Relaxed structures: Mo2S3Se

In Mo2S3Se, every Mo atom was replaced by Sn, W or Re. Each began in the structure of Mo2S3Se, and the atoms and the lattice relaxed within its symmetry.

Sn2S3Se (P-3m1), unstable to distortion according to a learned potential, relaxed in r2SCAN+D3(BJ) (VASP):
{"group": "P-3m1", "cell": {"a": 3.616, "c": 24.885}, "sites": [["S", "2d", "1/3", "2/3", 0.0574], ["S", "2d", "1/3", "2/3", 0.5591], ["S", "2d", "1/3", "2/3", 0.6874], ["Se", "2d", "1/3", "2/3", 0.1907], ["Sn", "2d", "1/3", "2/3", 0.3769], ["Sn", "2d", "1/3", "2/3", 0.8792]]}

Sn2S3Se (P-3m1), unstable to distortion according to a learned potential, relaxed in PBE+D3(BJ) (GPAW) (doubtful: it relaxed to a cell whose proportions differ from the given one's by over 8%):
{"group": "P-3m1", "cell": {"a": 3.655, "c": 22.981}, "sites": [["S", "2d", "1/3", "2/3", 0.0547], ["S", "2d", "1/3", "2/3", 0.5563], ["S", "2d", "1/3", "2/3", 0.6968], ["Se", "2d", "1/3", "2/3", 0.2002], ["Sn", "2d", "1/3", "2/3", 0.3745], ["Sn", "2d", "1/3", "2/3", 0.8763]]}

W2S3Se (P-3m1), relaxed in r2SCAN+D3(BJ) (VASP):
{"group": "P-3m1", "cell": {"a": 3.2, "c": 25.136}, "sites": [["S", "2d", "1/3", "2/3", 0.0609], ["S", "2d", "1/3", "2/3", 0.5612], ["S", "2d", "1/3", "2/3", 0.6846], ["Se", "2d", "1/3", "2/3", 0.1902], ["W", "2d", "1/3", "2/3", 0.3771], ["W", "2d", "1/3", "2/3", 0.8778]]}

Re2S3Se (P-3m1), unstable to distortion according to a learned potential, relaxed in r2SCAN+D3(BJ) (VASP):
{"group": "P-3m1", "cell": {"a": 3.239, "c": 24.275}, "sites": [["Re", "2d", "1/3", "2/3", 0.3773], ["Re", "2d", "1/3", "2/3", 0.8776], ["S", "2d", "1/3", "2/3", 0.0627], ["S", "2d", "1/3", "2/3", 0.562], ["S", "2d", "1/3", "2/3", 0.6844], ["Se", "2d", "1/3", "2/3", 0.1936]]}

Re2S3Se (P-3m1), unstable to distortion according to a learned potential, relaxed in PBE+D3(BJ) (GPAW):
{"group": "P-3m1", "cell": {"a": 3.118, "c": 24.503}, "sites": [["Re", "2d", "1/3", "2/3", 0.3791], ["Re", "2d", "1/3", "2/3", 0.8782], ["S", "2d", "1/3", "2/3", 0.0597], ["S", "2d", "1/3", "2/3", 0.5559], ["S", "2d", "1/3", "2/3", 0.6856], ["Se", "2d", "1/3", "2/3", 0.1975]]}

Sn2S3Se (P-3m1), held on the lattice of Mo2S3Se, relaxed in r2SCAN+D3(BJ) (VASP):
{"group": "P-3m1", "cell": {"a": 3.2, "c": 24.975}, "sites": [["S", "2d", "1/3", "2/3", 0.0544], ["S", "2d", "1/3", "2/3", 0.5543], ["S", "2d", "1/3", "2/3", 0.6876], ["Se", "2d", "1/3", "2/3", 0.2015], ["Sn", "2d", "1/3", "2/3", 0.3793], ["Sn", "2d", "1/3", "2/3", 0.8792]]}

Sn2S3Se (P-3m1), held on the lattice of Mo2S3Se, relaxed in PBE+D3(BJ) (GPAW):
{"group": "P-3m1", "cell": {"a": 3.179, "c": 24.461}, "sites": [["S", "2d", "1/3", "2/3", 0.0501], ["S", "2d", "1/3", "2/3", 0.5499], ["S", "2d", "1/3", "2/3", 0.691], ["Se", "2d", "1/3", "2/3", 0.211], ["Sn", "2d", "1/3", "2/3", 0.3801], ["Sn", "2d", "1/3", "2/3", 0.8794]]}
